Crystal record: Rb4Fe3O6 (C2/m)

The starting structure is that of K4Ni3O6 (C2/m), with Ni replaced by Fe, and K replaced by Rb.

Method
VASP relaxed the atoms and the lattice in PBE+U, with PBE PAW potentials (O, Fe_pv, Rb_sv), a 520 eV cutoff, Gaussian smearing of 0.05 eV, U = 5.3 eV on Fe d and 4×3×3 k-points along the computed cell's own vectors. r2SCAN was run once at that geometry, with no U, from the same starting spins. The spins are collinear and spin–orbit coupling is left out, so no moment has an orbital part. An atom's moment is the part within a sphere round it, so the atoms' moments needn't add up to the cell's. In a test, such moments on V to Ni lay typically 0.2 to 0.4 μB from measured ordered moments. In a test, a search of spin orders like the one below ended with antiparallel spins for three in four known antiferromagnets, and with parallel ones for seven in eight ferromagnets.

Computing times, on virtual CPUs of a shared server
Method | k-points | Work | Runs | Total CPU time
PBE+U (VASP) | 4×3×3 | 1 cell of 26 atoms, relaxed | 14 | 15 h
r2SCAN (VASP) | 4×3×3 | 1 cell of 26 atoms, fixed geometry | 1 | 4.4 h
A total includes any relaxation, mostly from another method's geometry, and further runs for band edges, spin states, other properties or references, whose cells and meshes can differ.

The PBE+U formation energy is against the pure elements, each relaxed by the same method but with no U on Fe. It includes the fitted corrections of Wang et al. (2021) that the Materials Project uses: −0.687 eV for each O and −2.256 eV for each Fe. In a test on known compounds, such values lay typically 0.05 eV per atom from measured enthalpies, and over 0.18 in one case of ten. It doesn't show whether the crystal is stable against other compounds.

Structure
The crystal is monoclinic (C2/m). Its 26-atom cell in extended XYZ format, in Å:
26
Lattice="-4.8925 3.2567 -0.0013 -4.735 -3.2567 -8.3115 -5.05 -3.2567 8.3088" pbc="T T T"
O -5.367 -1.981 -1.282
O -5.367 1.981 -1.282
O -9.31 -1.276 1.278
O -9.31 -5.238 1.278
O -4.814 -1.944 -4.156
O -9.864 -1.313 4.152
O -5.525 -1.981 7.028
O -10.26 -1.276 -1.284
O -9.153 -1.276 -7.032
O -4.418 -1.981 1.28
O -4.971 -1.944 4.154
O -9.706 -1.313 -4.158
Fe 0 0 0
Fe -5.257 -3.257 5.547
Fe -9.42 0 -5.551
Fe -4.893 -3.257 -0.001
Fe -5.1 -3.257 -2.764
Fe -9.578 0 2.76
Rb -8.191 -3.257 3.083
Rb -6.486 0 -3.087
Rb -3.355 0 -0.907
Rb -11.322 -3.257 0.903
Rb -8.034 -3.257 -5.227
Rb -6.644 0 5.223
Rb -8.248 -3.257 -0.909
Rb -6.43 0 0.905

Spin moments in μB, in the same order of atoms:
PBE+U: −0.01 0.01 −0.01 0.01 0.00 0.00 0.01 −0.01 0.01 −0.01 0.00 0.00 3.00 −3.46 −3.46 −3.00 3.46 3.46 0.00 0.00 0.00 0.00 0.00 0.00 0.00 0.00
r2SCAN: −0.01 0.01 −0.01 0.01 0.00 0.00 0.01 −0.01 0.01 −0.01 0.00 0.00 2.77 −3.23 −3.23 −2.77 3.23 3.23 0.00 0.00 0.00 0.00 0.00 0.00 0.00 0.00

Results
Property | Method and value
Net spin moment of the 26-atom cell | PBE+U gives 0.00 μB, r2SCAN gives 0.00 μB
Formation energy | PBE+U gives −1.571 eV/atom
Volume | PBE+U gives 20.37 Å³ per atom

In PBE+U the state given has antiparallel spins that cancel, and a gap at the computed k-points. Its spins started with sizes of 5 μB on Fe. The cell was doubled to hold this order. The crystal was first relaxed from a start with parallel spins, and two other patterns of signs were then tried at that geometry. The lower lay 7 meV per atom of Fe below the first state, so it was relaxed in its turn and is the one given. The first had parallel spins, with a net moment of 20.00 μB for this cell. So small a difference leaves the true order open. The relaxation kept the symmetry of the atoms and their starting spins. Any distortions of under 0.02 Å were then averaged out.